Relaxed structures from a DFT study of Si on O's site in Cu2O (Pn-3m)

They can include metastable forms and reference structures, such as a clean host or a free molecule. Learned potentials proposed many of the starting structures, and made any amorphous part.

A periodic cell (Cu36O17Si, charge -2), relaxed in r2SCAN:
54
Lattice="0 -4.2466 -8.4931 -8.4931 0 4.2466 -4.2466 8.4931 0" pbc="T T T"
O -3.24 1.311 -7.585
Cu -4.281 -2.054 -6.455
Cu -2.434 0.186 -6.383
Cu -4.165 2.498 -6.431
Cu -6.382 4.303 -6.205
Cu -0.554 -2.023 -6.12
O -5.367 -0.978 -5.454
O -9.315 3.302 -5.264
O -1.574 -0.8 -5.106
O -5.301 3.275 -5.125
Cu -3.725 4.49 -4.834
Cu -6.506 -2.23 -4.549
Cu -8.417 -0.045 -4.316
Cu -4.354 0.062 -4.326
Cu -10.462 2.249 -4.284
Cu -6.26 2.072 -4.171
Cu -2.075 1.992 -4.125
Cu -2.436 -1.969 -3.993
Cu -8.374 4.282 -4.002
O -7.231 0.854 -3.222
O -3.315 1.044 -3.161
O -7.506 5.423 -2.806
Si -7.373 -3.163 -2.717
Cu -9.372 5.95 -2.364
Cu -6.907 -0.871 -2.294
Cu -4.177 6.426 -2.194
Cu -2.136 0.08 -2.113
Cu -8.216 1.835 -2.058
Cu -4.237 2.126 -2.03
Cu -10.309 3.702 -2.002
Cu -6.381 4.294 -1.939
O -5.23 7.513 -1.159
O -5.203 -0.93 -1.104
O -5.286 3.177 -0.982
O -9.179 2.742 -0.805
Cu -8.552 -0.067 -0.045
Cu -4.177 0.07 -0.009
Cu -2.092 2.174 0.02
Cu -4.234 4.353 -0.048
Cu -6.24 6.49 -0.033
Cu -6.324 2.083 0.08
Cu -8.334 4.115 0.069
Cu -10.445 6.557 0.086
O -7.403 5.448 0.928
O -7.411 0.943 1.025
O -11.574 5.391 1.027
O -3.123 1.099 1.117
Cu -6.371 4.367 1.989
Cu -6.243 0.019 2.146
Cu -8.456 2.053 2.125
Cu -10.567 4.294 2.07
Cu -8.359 6.485 2.093
O -9.552 3.197 3.123
Cu -8.232 0.176 3.946

A periodic cell (Cu36O17Si), relaxed in r2SCAN:
54
Lattice="0 -4.2466 -8.4931 -8.4931 0 4.2466 -4.2466 8.4931 0" pbc="T T T"
O -1.146 -3.334 -7.516
O -3.329 1.198 -7.309
Cu -4.303 -2.147 -6.521
Cu -6.896 4.539 -6.363
Cu -6.294 -0.102 -6.35
Cu -2.218 0.068 -6.336
Cu -4.473 2.249 -6.278
O -9.541 2.958 -5.387
O -1.127 -0.976 -5.267
O -5.641 3.321 -5.306
O -5.324 -1.16 -5.19
Cu -6.542 -2.541 -4.71
Cu -8.58 4.217 -4.407
Cu -2.28 -2.074 -4.305
Cu -4.355 4.233 -4.28
Cu -8.498 -0.178 -4.157
Cu -4.29 -0.025 -4.164
Cu -10.703 2.094 -4.235
Cu -6.501 2.1 -4.223
O -7.657 5.355 -3.269
Si -8.048 -3.221 -3.206
O -3.198 1.114 -3.177
O -7.404 0.908 -3.108
Cu -4.262 6.159 -2.266
Cu -2.128 -0.065 -2.245
Cu -8.523 2.073 -2.17
Cu -6.503 4.341 -2.216
Cu -4.243 2.17 -2.075
Cu -4.278 -2.044 -2.046
Cu -6.261 0.015 -1.935
Cu -10.769 4.669 -1.683
Cu -7.988 -1.924 -1.384
O -5.336 7.265 -1.268
O -9.626 3.219 -1.204
O -5.354 3.337 -1.166
O -5.075 -0.902 -0.82
Cu -6.36 2.24 -0.064
Cu -8.49 4.193 -0.096
Cu -6.324 6.219 -0.126
Cu -8.586 0.175 0.009
Cu -10.614 2.152 -0.038
Cu -4.245 4.225 0.079
Cu -4.27 0.489 0.228
Cu -10.342 6.375 0.188
Cu -2.564 2.183 0.266
O -7.374 1.139 1.024
O -11.548 5.162 1.015
O -7.335 5.162 0.998
Cu -6.107 0.003 1.938
Cu -8.57 2.096 2.145
Cu -8.391 6.188 2.097
Cu -10.614 4.107 2.205
O -9.669 3.033 3.342
Cu -8.036 -0.184 3.413

A periodic cell (Cu36O17Si, charge +2), relaxed in r2SCAN:
54
Lattice="0 -4.2466 -8.4931 -8.4931 0 4.2466 -4.2466 8.4931 0" pbc="T T T"
O -3.155 1.129 -7.569
Cu -4.181 2.225 -6.492
Cu -4.267 -2.095 -6.371
Cu -6.286 4.291 -6.369
Cu -2.331 0.162 -6.242
Cu -0.714 -2.045 -6.029
O -9.349 2.988 -5.525
O -5.381 -1.1 -5.282
O -5.271 3.158 -5.337
O -1.507 -0.766 -4.887
Cu -6.145 -2.683 -4.518
Cu -10.495 2.078 -4.396
Cu -8.419 4.085 -4.362
Cu -6.351 2.111 -4.263
Cu -4.247 4.277 -4.292
Cu -8.409 -0.063 -4.249
Cu -4.334 -0.017 -4.198
Cu -2.212 2.105 -4.23
Cu -12.252 4.309 -4.202
Cu -2.444 -2.012 -3.924
O -7.44 1.078 -3.179
O -3.222 1.009 -3.118
O -7.725 5.225 -3.082
Cu -10.446 4.026 -2.667
Si -7.301 -2.477 -2.606
Cu -4.289 2.127 -2.15
Cu -4.745 -2.231 -2.15
Cu -6.393 0.002 -2.108
Cu -8.566 2.096 -2.115
Cu -6.525 4.238 -2.097
Cu -4.229 6.448 -2.083
Cu -2.06 0.079 -2.008
O -9.713 3.168 -1.123
O -5.334 3.224 -1.13
O -5.11 7.635 -0.952
O -5.352 -0.965 -0.92
Cu -3.946 -0.101 -0.071
Cu -8.509 4.159 -0.135
Cu -4.253 4.317 -0.116
Cu -6.202 6.436 -0.073
Cu -6.329 2.139 -0.029
Cu -10.677 6.348 0.02
Cu -1.98 2.133 0.082
Cu -8.625 0.109 0.207
O -7.265 5.183 0.777
O -7.285 1.026 1.079
O -3.131 1.111 1.098
O -11.722 5.287 1.112
Cu -8.31 6.205 1.877
Cu -6.232 -0.125 2.049
Cu -6.298 4.167 1.982
Cu -10.61 4.183 2.115
Cu -8.35 2.06 2.179
O -9.473 3.149 3.156

A periodic cell (Cu36O17Si, charge -1, atomic moments summing to 0.9 μB), relaxed in r2SCAN:
54
Lattice="0 -4.2466 -8.4931 -8.4931 0 4.2466 -4.2466 8.4931 0" pbc="T T T"
O -3.238 1.338 -7.531
Cu -4.237 -2.088 -6.469
Cu -2.408 0.195 -6.359
Cu -4.222 2.334 -6.297
Cu -6.339 4.305 -6.208
O -5.316 -0.981 -5.474
O -9.325 3.299 -5.268
O -1.544 -0.821 -5.107
O -5.254 3.312 -5.098
Cu -3.727 4.58 -4.89
Cu -6.488 -2.208 -4.607
Cu -8.436 -0.011 -4.35
Cu -4.331 0.055 -4.315
Cu -10.501 2.295 -4.265
Cu -6.246 2.117 -4.159
Cu -2.089 1.949 -4.094
Cu -2.389 -1.984 -3.975
Cu -8.342 4.286 -4.048
O -7.251 0.89 -3.263
O -3.297 0.984 -3.097
O -7.495 5.393 -2.826
Si -7.32 -3.105 -2.74
Cu -6.871 -0.799 -2.318
Cu -9.308 5.974 -2.314
Cu -8.247 1.832 -2.072
Cu -4.222 6.433 -2.107
Cu -2.117 0.03 -2.038
Cu -4.231 2.099 -2.005
Cu -10.32 3.735 -1.974
Cu -9.023 -1.979 -1.947
Cu -6.367 4.286 -1.929
O -5.286 -0.966 -1.091
O -5.247 3.195 -0.971
O -5.2 7.54 -1.008
O -9.227 2.716 -0.816
Cu -8.58 -0.034 -0.007
Cu -4.191 0.021 -0.023
Cu -6.309 2.09 0.048
Cu -2.086 2.144 0.009
Cu -4.215 4.383 -0.023
Cu -6.27 6.476 0.019
Cu -8.376 4.08 0.069
Cu -10.524 6.541 0.128
O -7.445 5.407 0.933
O -7.394 0.965 1.012
O -3.108 1.045 1.094
O -11.66 5.387 1.069
Cu -6.37 4.357 1.993
Cu -6.209 0.017 2.096
Cu -8.457 2.097 2.077
Cu -10.625 4.282 2.086
Cu -8.401 6.457 2.083
O -9.567 3.194 3.115
Cu -8.119 0.248 3.858

A periodic cell (Cu36O17Si, charge +1, atomic moments summing to 0.9 μB), relaxed in r2SCAN:
54
Lattice="0 -4.2466 -8.4931 -8.4931 0 4.2466 -4.2466 8.4931 0" pbc="T T T"
O -3.183 1.211 -7.542
Cu -0.865 -2.177 -6.385
Cu -4.243 2.242 -6.427
Cu -4.368 -2.05 -6.306
Cu -2.333 0.171 -6.277
Cu -6.419 4.2 -6.329
O -9.34 3.037 -5.509
O -5.532 -1.08 -5.245
O -5.347 3.132 -5.245
O -1.4 -0.865 -5.085
Cu -6.248 -2.719 -4.461
Cu -10.491 2.084 -4.411
Cu -2.197 2.057 -4.255
Cu -8.413 4.118 -4.281
Cu -4.266 4.318 -4.302
Cu -8.463 -0.115 -4.196
Cu -4.357 -0.072 -4.205
Cu -6.375 2.046 -4.151
Cu -2.311 -2.053 -4.034
Cu -8.463 -3.841 -3.812
O -3.165 0.909 -3.155
O -7.421 0.943 -3.08
O -7.499 5.215 -3.064
Cu -10.519 3.98 -2.711
Si -7.227 -2.442 -2.398
Cu -9.128 6.031 -2.366
Cu -6.239 -0.094 -2.072
Cu -8.561 2.038 -2.097
Cu -4.186 2.023 -2.114
Cu -6.352 4.168 -2.101
Cu -4.142 6.531 -2.091
Cu -1.974 0.074 -1.985
O -9.714 3.141 -1.144
O -5.226 3.133 -1.076
O -5.02 -1.036 -1
O -5.003 7.68 -0.894
Cu -8.505 4.165 -0.174
Cu -2.152 2.177 -0.059
Cu -4.218 4.328 -0.087
Cu -10.494 6.389 -0.055
Cu -3.943 0.026 0.014
Cu -6.312 2.109 0.013
Cu -6.153 6.5 -0.046
Cu -8.642 0.074 0.138
O -7.277 5.233 0.731
O -11.689 5.413 0.996
O -7.353 1.022 1.084
O -3.146 1.221 1.198
Cu -8.304 6.271 1.849
Cu -6.228 -0.088 2.038
Cu -6.395 4.193 1.987
Cu -10.609 4.312 2.03
Cu -8.43 2.101 2.139
O -9.553 3.22 3.096

A periodic cell (Cu36O17Si, charge +2), relaxed in r2SCAN:
54
Lattice="0 -4.2466 -8.4931 -8.4931 0 4.2466 -4.2466 8.4931 0" pbc="T T T"
O -3.189 1.118 -7.509
Cu -4.196 -2.153 -6.371
Cu -4.242 2.154 -6.409
Cu -6.236 4.271 -6.314
Cu -2.303 0.177 -6.204
O -9.359 2.944 -5.448
O -5.317 -1.142 -5.28
O -5.308 3.101 -5.237
O -1.447 -0.76 -4.888
Cu -6.209 -2.617 -4.461
Cu -12.202 4.165 -4.461
Cu -10.545 2.085 -4.325
Cu -2.22 2.169 -4.295
Cu -8.523 4.102 -4.272
Cu -8.404 -0.163 -4.245
Cu -4.303 -0.015 -4.209
Cu -6.417 2.069 -4.178
Cu -4.241 4.178 -4.185
Cu -2.417 -2.001 -3.955
O -3.174 1.039 -3.167
Si -8.058 -2.454 -3.143
O -7.544 1.037 -3.132
O -7.662 5.219 -3.094
Cu -10.7 4.384 -2.539
Cu -8.689 2.137 -2.156
Cu -6.476 -0.019 -2.06
Cu -4.216 2.128 -2.144
Cu -6.469 4.235 -2.102
Cu -8.753 6.311 -2.089
Cu -2.104 0.037 -2.043
Cu -4.29 6.372 -2.043
O -9.82 3.287 -1.226
Cu -8.736 -2.16 -1.138
O -5.283 3.219 -1.135
O -5.375 -1.013 -0.963
O -5.23 7.536 -0.956
Cu -8.619 4.191 -0.148
Cu -4.089 -0.013 -0.04
Cu -1.917 2.03 -0.021
Cu -6.227 2.104 -0.026
Cu -4.26 4.287 -0.045
Cu -10.687 6.34 0.037
Cu -6.285 6.342 -0.03
Cu -8.575 0.14 0.177
O -7.333 5.09 0.841
O -7.197 0.988 1.052
O -3.046 1.071 1.084
O -11.719 5.277 1.146
Cu -8.351 6.131 1.949
Cu -6.149 -0.149 2.046
Cu -6.303 4.105 2.018
Cu -8.294 2.023 2.106
Cu -10.568 4.167 2.072
O -9.446 3.103 3.069

A periodic cell (Cu36O17Si, charge +2), relaxed in r2SCAN:
54
Lattice="0 -4.2466 -8.4931 -8.4931 0 4.2466 -4.2466 8.4931 0" pbc="T T T"
O -3.271 1.111 -7.386
Cu -2.138 0.042 -6.396
Cu -4.34 2.251 -6.417
Cu -6.499 4.354 -6.419
Cu -4.472 -2.167 -6.252
Cu -6.355 -0.013 -6.162
O -1.004 -1.071 -5.465
O -5.449 3.255 -5.352
O -9.576 3.262 -5.154
O -5.564 -1.282 -5.066
Cu -4.283 4.354 -4.454
Cu -2.057 -2.06 -4.312
Cu -8.636 -0.071 -4.323
Cu -6.431 2.135 -4.263
Cu -7.001 -2.24 -4.227
Cu -4.396 -0.116 -4.238
Cu -10.711 2.287 -4.085
Cu -8.436 4.284 -4.117
O -3.306 1.079 -3.353
O -7.493 0.955 -3.309
O -7.233 5.314 -3.168
Cu -8.824 -2.2 -2.6
Si -11.653 4.487 -2.649
Cu -6.42 -0.113 -2.256
Cu -2.248 -0.001 -2.265
Cu -4.321 6.451 -2.276
Cu -4.316 2.075 -2.176
Cu -6.258 4.201 -2.068
Cu -8.361 6.343 -2.144
Cu -8.266 1.949 -1.973
Cu -9.724 4.23 -1.787
O -5.259 -1.068 -1.19
O -5.372 7.501 -1.177
O -5.296 3.075 -0.973
O -9 2.924 -0.604
Cu -10.584 6.338 -0.189
Cu -0.35 0.401 -0.131
Cu -2.352 2.187 -0.058
Cu -8.507 -0.06 -0.015
Cu -4.325 0.034 -0.047
Cu -4.285 4.269 0.007
Cu -6.329 6.468 0.006
Cu -10.45 2.031 0.088
Cu -6.372 2.043 0.139
Cu -8.145 4.255 0.321
O -11.733 5.401 0.892
O -3.383 1.161 1.074
O -7.515 0.989 1.16
O -7.232 5.512 1.302
Cu -10.754 4.321 1.996
Cu -8.629 2.098 2.146
Cu -6.47 0.037 2.321
Cu -8.446 6.496 2.289
O -9.783 3.221 3.083

A periodic cell (Cu36O17Si, charge +1, atomic moments summing to 0.9 μB), relaxed in r2SCAN:
54
Lattice="0 -4.2466 -8.4931 -8.4931 0 4.2466 -4.2466 8.4931 0" pbc="T T T"
O -3.088 0.885 -7.391
Cu -6.219 4.143 -6.42
Cu -4.004 -2.105 -6.301
Cu -1.996 -0.14 -6.298
Cu -4.214 1.93 -6.345
Cu -6.329 -0.138 -6.234
O -0.903 -1.245 -5.299
O -5.328 2.98 -5.302
O -9.651 3.175 -5.346
O -5.144 -1.146 -5.219
Cu -4.254 4.197 -4.401
Cu -4.082 0.027 -4.253
Cu -2.099 -2.202 -4.244
Cu -6.471 2.034 -4.209
Cu -10.654 2.063 -4.237
Cu -8.653 4.265 -4.228
Si -8.017 -2.948 -4.124
Cu -8.115 -0.556 -4.065
Cu -6.05 -1.89 -3.671
O -3.049 1.179 -3.226
O -7.531 5.304 -3.193
O -7.543 1.062 -3.082
Cu -11.019 4.286 -2.571
Cu -4.442 6.255 -2.276
Cu -2.19 -0.083 -2.191
Cu -8.637 2.249 -2.189
Cu -4.192 2.155 -2.149
Cu -6.481 4.2 -2.126
Cu -7.901 -2.007 -2.016
Cu -6.316 0.145 -2.007
Cu -8.441 6.421 -2.028
O -9.758 3.442 -1.307
O -5.622 7.117 -1.162
O -5.326 3.171 -1.1
O -5.153 -0.891 -0.955
Cu -10.615 2.295 -0.13
Cu -8.632 4.253 -0.063
Cu -8.477 -0.048 0.019
Cu -6.388 2.136 0
Cu -1.941 2.253 -0.043
Cu -4.209 4.161 -0.009
Cu -6.57 6.083 0.02
Cu -10.55 6.497 -0.023
Cu -4.031 0.145 0.056
Cu -4.297 7.668 0.124
O -11.752 5.4 0.841
O -7.515 1.139 1.069
O -2.897 1.148 1.09
O -7.535 5.071 1.222
Cu -10.718 4.409 1.999
Cu -8.559 2.284 2.103
Cu -6.508 0.069 2.194
Cu -8.567 6.299 2.153
O -9.606 3.484 3.094

A periodic cell (Cu36O17Si, charge +1, atomic moments summing to 0.9 μB), relaxed in r2SCAN:
54
Lattice="0 -4.2466 -8.4931 -8.4931 0 4.2466 -4.2466 8.4931 0" pbc="T T T"
O -3.111 1.106 -7.466
Cu -4.042 -1.966 -6.535
Cu -2.078 -0.042 -6.433
Cu -4.212 2.08 -6.345
Cu -6.287 4.178 -6.301
O -5.133 -0.803 -5.631
O -1.103 -1.22 -5.388
O -9.517 3.191 -5.415
Cu -6.394 -2.187 -5.171
O -5.382 2.986 -5.222
Cu -2.227 -2.15 -4.259
Cu -8.411 -0.126 -4.293
Cu -4.125 0.031 -4.332
Cu -10.56 2.17 -4.295
Cu -8.641 4.346 -4.269
Cu -8.016 -3.802 -4.188
Cu -6.43 1.929 -4.162
Cu -2.133 1.991 -4.229
Cu -4.41 4.128 -4.115
O -7.452 0.87 -3.073
O -3.126 0.935 -3.064
O -7.561 5.344 -3.147
Si -6.62 -2.417 -3.012
Cu -6.459 4.246 -2.151
Cu -8.576 1.986 -2.119
Cu -4.209 2.09 -2.109
Cu -6.344 -0.151 -1.995
Cu -8.602 6.367 -2.011
Cu -1.962 0.043 -1.932
Cu -4.243 6.488 -1.944
Cu -8.527 -2.651 -1.82
Cu -11.115 4.157 -1.848
O -9.692 3.092 -1.144
O -5.291 3.231 -1.139
O -5.244 -1.043 -0.772
O -5.045 7.678 -0.775
Cu -8.585 -0.104 -0.07
Cu -6.365 2.107 -0.15
Cu -1.927 2.155 -0.052
Cu -8.596 4.205 -0.145
Cu -4.207 4.314 -0.073
Cu -6.271 6.523 0.009
Cu -4.01 -0.013 0.111
Cu -10.717 6.318 0.104
O -7.49 5.356 0.8
O -7.434 0.999 0.864
O -2.923 1.112 1.092
O -11.889 5.305 1.154
Cu -6.311 4.399 1.836
Cu -8.49 2.088 1.937
Cu -6.398 -0.057 1.99
Cu -8.473 6.382 1.985
Cu -10.696 4.263 2.098
O -9.489 3.216 3.008

A periodic cell (Cu36O17Si), relaxed in r2SCAN:
54
Lattice="0 -4.2466 -8.4931 -8.4931 0 4.2466 -4.2466 8.4931 0" pbc="T T T"
O -3.121 1.263 -7.398
Cu -3.888 -2.053 -6.526
Cu -6.196 0.075 -6.356
Cu -2.074 0.119 -6.388
Cu -4.214 2.243 -6.269
Cu -6.32 4.134 -6.304
O -4.74 -0.735 -5.593
O -1.117 -1.114 -5.396
O -9.605 3.363 -5.417
O -5.306 3.181 -5.105
Cu -5.741 -1.903 -4.492
Cu -3.954 0.269 -4.282
Cu -10.711 2.388 -4.296
Cu -8.598 4.396 -4.28
Cu -2.102 -2.163 -4.237
Cu -6.439 2.077 -4.182
Cu -4.221 4.3 -4.079
Cu -7.865 -0.87 -3.982
Si -7.369 -3.113 -3.649
O -7.574 0.966 -3.289
O -7.451 5.301 -3.157
O -3.056 1.316 -3.074
Cu -8.567 2.085 -2.241
Cu -4.295 -2.086 -2.148
Cu -2.249 -0.033 -2.128
Cu -6.411 0.118 -2.128
Cu -6.389 4.25 -2.068
Cu -4.392 6.232 -2.107
Cu -4.188 2.277 -2.012
Cu -8.305 -2.344 -1.731
Cu -10.903 4.488 -1.71
O -9.542 3.272 -1.231
O -5.716 7.103 -1.175
O -5.348 -0.983 -1.092
O -5.275 3.29 -0.943
Cu -4.427 8.222 -0.371
Cu -8.602 0.021 -0.113
Cu -4.222 -0.033 -0.002
Cu -1.903 2.01 -0.008
Cu -6.421 2.17 -0.048
Cu -10.525 2.278 -0.024
Cu -8.539 4.177 0.023
Cu -4.156 4.371 0.068
Cu -6.645 6.165 0.092
Cu -10.589 6.433 0.055
O -7.576 1.129 0.926
O -3.01 0.916 0.994
O -11.569 5.351 1.21
O -7.598 5.138 1.29
Cu -6.499 0.098 2.015
Cu -8.57 2.162 2.1
Cu -8.574 6.424 2.153
Cu -10.523 4.325 2.331
O -9.417 3.268 3.327

A periodic cell (Cu36O17Si), relaxed in r2SCAN:
54
Lattice="0 -4.2466 -8.4931 -8.4931 0 4.2466 -4.2466 8.4931 0" pbc="T T T"
O -3.223 1.267 -7.45
Cu -4.225 -2.122 -6.498
Cu -2.366 0.126 -6.299
Cu -4.244 2.266 -6.265
Cu -6.272 4.326 -6.27
O -5.301 -0.993 -5.52
O -9.464 3.241 -5.346
O -1.488 -0.937 -5.097
O -5.232 3.34 -5.123
Cu -3.675 4.571 -5.04
Cu -6.539 -2.2 -4.767
Cu -8.425 0.052 -4.376
Cu -4.377 0.024 -4.297
Cu -10.549 2.236 -4.246
Cu -6.218 2.165 -4.15
Cu -2.133 1.913 -4.106
Cu -8.498 4.236 -4.137
Cu -2.446 -2.039 -4
O -7.238 0.933 -3.27
O -3.332 0.948 -3.086
O -7.627 5.309 -2.921
Si -7.182 -3.079 -2.815
Cu -6.742 -0.816 -2.536
Cu -8.259 1.841 -2.069
Cu -4.29 6.387 -2.11
Cu -8.893 -1.947 -2.016
Cu -2.148 -0.001 -2.026
Cu -4.263 2.114 -2.041
Cu -10.183 3.814 -2.027
Cu -6.442 4.284 -1.965
Cu -8.864 6.313 -1.957
O -5.524 -0.909 -0.968
O -5.257 3.248 -1.016
O -5.189 7.554 -0.986
O -9.266 2.706 -0.808
Cu -4.213 0.019 -0.073
Cu -6.321 2.143 0.004
Cu -2.056 2.13 0.002
Cu -4.22 4.387 -0.01
Cu -6.299 6.498 0.018
Cu -8.633 -0.04 0.052
Cu -8.41 4.091 0.056
Cu -10.739 6.503 0.209
O -7.462 5.408 0.927
O -7.431 1.039 0.968
O -3.097 1.014 1.047
O -11.828 5.253 1.058
Cu -6.3 0.016 2.027
Cu -8.514 2.147 2.025
Cu -6.366 4.35 1.959
Cu -10.703 4.248 2.088
Cu -8.483 6.404 2.06
O -9.571 3.233 3.124
Cu -8.144 0.317 3.82

A periodic cell (Cu36O17Si, charge -1, atomic moments summing to 0.9 μB), relaxed in r2SCAN:
54
Lattice="0 -4.2466 -8.4931 -8.4931 0 4.2466 -4.2466 8.4931 0" pbc="T T T"
O -3.336 1.314 -7.367
Cu -3.833 3.059 -6.613
Cu -4.266 -2.216 -6.382
Cu -6.288 -0.073 -6.361
Cu -6.347 4.252 -6.298
Cu -2.455 0.201 -6.233
Cu -0.64 -2.006 -6.051
O -9.524 3.086 -5.373
O -5.336 -1.208 -5.28
O -5.332 3.106 -5.264
O -1.599 -0.807 -4.973
Cu -6.591 -2.441 -4.578
Cu -8.468 -0.005 -4.322
Cu -10.643 2.107 -4.282
Cu -4.358 -0.065 -4.224
Cu -6.283 1.94 -4.237
Cu -8.564 4.12 -4.189
Cu -4.303 4.26 -4.22
Cu -2.445 -2.126 -4.018
O -3.305 1.128 -3.288
O -7.262 0.807 -3.182
O -7.575 5.117 -3
Si -7.577 -3.221 -2.731
Cu -7.001 -1.003 -2.402
Cu -2.274 0.053 -2.191
Cu -4.26 6.383 -2.222
Cu -4.189 2.223 -2.136
Cu -8.198 1.878 -2.049
Cu -6.309 4.189 -2.04
Cu -8.624 6.306 -2.026
Cu -10.206 4.161 -1.743
O -5.39 -0.904 -1.166
O -5.361 7.485 -1.238
O -5.17 3.217 -0.972
O -9.121 2.908 -0.848
Cu -4.273 0.049 -0.073
Cu -10.572 6.422 -0.057
Cu -6.296 6.426 -0.083
Cu -8.617 0.016 0.025
Cu -2.092 2.108 -0.006
Cu -10.496 2.076 0.056
Cu -6.237 2.128 0.057
Cu -8.205 4.168 0.115
Cu -4.223 4.384 0.063
O -7.376 1.007 0.963
O -3.154 1.017 1.044
O -11.631 5.333 1.023
O -7.212 5.368 1.088
Cu -6.334 -0.077 2.047
Cu -8.467 2.064 2.071
Cu -10.592 4.251 2.075
Cu -8.364 6.324 2.135
O -9.554 3.164 3.126
Cu -8.304 0.107 3.844

A periodic cell (Cu36O17Si, charge -1, atomic moments summing to 0.9 μB), relaxed in r2SCAN:
54
Lattice="0 -4.2466 -8.4931 -8.4931 0 4.2466 -4.2466 8.4931 0" pbc="T T T"
Cu -4.11 3.956 -8.384
Cu -1.274 -2.258 -7.932
O -3.139 1.048 -7.484
Cu -3.955 -2.028 -6.645
Cu -6.374 4.205 -6.461
Cu -4.25 2.13 -6.428
Cu -2.143 0.074 -6.267
O -4.842 -0.778 -5.645
O -5.375 3.145 -5.324
O -1.35 -0.783 -4.821
Cu -5.877 -1.709 -4.377
Cu -8.771 0.084 -4.398
Cu -10.679 2.136 -4.405
Cu -8.697 4.234 -4.382
Cu -4.082 0.207 -4.293
Cu -6.494 2.104 -4.306
Cu -4.34 4.273 -4.279
Cu -2.181 2.209 -4.222
Cu -2.335 -2.08 -3.99
O -7.612 1.061 -3.298
Si -7.484 -2.653 -3.237
O -7.709 5.216 -3.182
O -3.136 1.157 -3.041
Cu -10.859 3.928 -2.474
Cu -6.547 -0.064 -2.251
Cu -4.446 -2.083 -2.151
Cu -8.61 2.137 -2.193
Cu -4.287 2.23 -2.137
Cu -6.561 4.247 -2.136
Cu -4.324 6.315 -2.091
Cu -2.194 -0.047 -2.019
Cu -8.606 -1.801 -1.562
O -9.694 3.214 -1.163
O -5.404 -0.938 -1.055
O -5.371 3.284 -1.125
O -5.398 7.333 -1.001
Cu -4.222 0.058 -0.079
Cu -8.618 4.26 -0.118
Cu -4.255 4.312 -0.075
Cu -6.421 2.291 0.005
Cu -6.504 6.279 0.011
Cu -10.738 6.473 -0.026
Cu -8.62 0.281 0.27
O -3 1.054 0.835
O -11.741 5.333 1.028
O -7.549 5.181 1.056
O -7.536 1.44 1.165
Cu -6.467 0.174 1.979
Cu -6.228 4.312 1.991
Cu -8.622 6.309 2.018
Cu -10.712 4.189 2.074
O -9.694 7.47 2.937
Cu -8.009 2.016 2.999
O -9.714 3.083 3.109

A periodic cell (Cu36O17Si, charge -2), relaxed in r2SCAN:
54
Lattice="0 -4.2466 -8.4931 -8.4931 0 4.2466 -4.2466 8.4931 0" pbc="T T T"
O -3.478 1.301 -7.553
Cu -5.618 4.504 -6.706
Cu -4.125 -2.176 -6.394
Cu -2.445 0.33 -6.401
Cu -6.284 -0.03 -6.322
Cu -4.502 2.18 -6.259
O -5.201 -1.135 -5.338
O -9.467 3.17 -5.268
O -1.407 -0.593 -5.222
O -5.431 3.276 -5.098
Cu -3.7 4.404 -5.11
Cu -4.301 0.129 -4.325
Cu -10.797 2.285 -4.334
Cu -2.259 -1.878 -4.212
Cu -6.455 2.055 -4.24
Cu -8.372 4.217 -4.186
Cu -5.866 -2.298 -3.968
Cu -8.02 -1.062 -3.874
O -7.507 0.836 -3.366
O -3.252 1.272 -3.294
O -7.287 5.327 -3.16
Si -7.697 -3.249 -3.079
Cu -2.274 0.056 -2.303
Cu -4.307 6.204 -2.332
Cu -6.386 -0.075 -2.17
Cu -8.327 1.983 -2.207
Cu -10.073 4.389 -2.203
Cu -8.39 6.396 -2.076
Cu -4.291 2.097 -2.043
Cu -6.362 4.191 -2.048
Cu -8.645 -1.849 -1.642
O -5.563 7.229 -1.447
O -9.249 3.086 -1.066
O -5.279 -1.042 -1.014
O -5.392 3.067 -0.957
Cu -4.397 8.259 -0.371
Cu -10.564 2.265 -0.067
Cu -6.449 6.292 -0.132
Cu -2.198 2.185 -0.036
Cu -4.318 4.219 -0.005
Cu -10.615 6.297 -0.03
Cu -4.225 -0.003 0.07
Cu -8.617 0.215 0.053
Cu -8.342 4.205 0.063
Cu -6.418 2.065 0.179
O -11.683 5.126 0.957
O -3.069 0.98 1.088
O -7.348 5.315 1.144
O -7.496 1.038 1.248
Cu -10.586 4.288 2.144
Cu -8.476 6.366 2.116
Cu -6.392 -0.049 2.241
Cu -8.605 2.152 2.242
O -9.557 3.337 3.302

A periodic cell (Cu36O17Si, charge -2), relaxed in r2SCAN:
54
Lattice="0 -4.2466 -8.4931 -8.4931 0 4.2466 -4.2466 8.4931 0" pbc="T T T"
O -3.327 1.213 -7.573
Cu -4.071 -2.075 -6.427
Cu -4.373 2.21 -6.381
Cu -6.276 -0.043 -6.329
Cu -2.318 0.307 -6.336
Cu -6.366 4.197 -6.328
O -9.521 3.175 -5.425
Cu -3.954 4.726 -5.365
O -5.052 -0.973 -5.339
O -5.325 3.214 -5.148
O -1.405 -0.559 -4.992
Cu -10.686 2.219 -4.37
Cu -8.447 4.223 -4.333
Cu -8.451 -0.3 -4.186
Cu -4.143 0.126 -4.178
Cu -6.362 2.086 -4.179
Cu -5.933 -2.164 -4.133
Cu -2.215 -1.98 -4.15
Si -7.817 -2.928 -3.247
O -7.425 0.961 -3.197
O -7.381 5.24 -3.208
O -3.048 1.141 -3.091
Cu -10.292 4.466 -2.45
Cu -4.353 6.076 -2.309
Cu -8.469 2.103 -2.209
Cu -6.346 -0.055 -2.086
Cu -2.145 -0.13 -2.106
Cu -6.448 4.115 -2.097
Cu -8.46 6.312 -2.102
Cu -4.202 2.045 -2.01
Cu -8.829 -1.525 -1.936
O -9.6 3.166 -1.235
O -5.49 7.024 -1.22
O -5.273 -1.102 -0.989
O -5.346 3.087 -1.042
Cu -10.623 2.182 -0.064
Cu -2.131 2.193 -0.111
Cu -8.574 4.188 -0.099
Cu -4.243 0.004 0.043
Cu -4.255 4.197 -0.049
Cu -6.52 6.075 -0.047
Cu -10.671 6.292 -0.032
Cu -4.435 8.049 -0.006
Cu -6.407 2.158 0.117
Cu -8.568 0.288 0.183
O -11.829 5.093 0.783
O -3.085 1.042 1.016
O -7.514 5.073 1.129
O -7.481 1.26 1.263
Cu -10.686 4.153 1.87
Cu -6.359 0.055 2.091
Cu -8.513 6.266 2.083
Cu -8.235 1.651 3.041
O -9.595 3.216 2.977
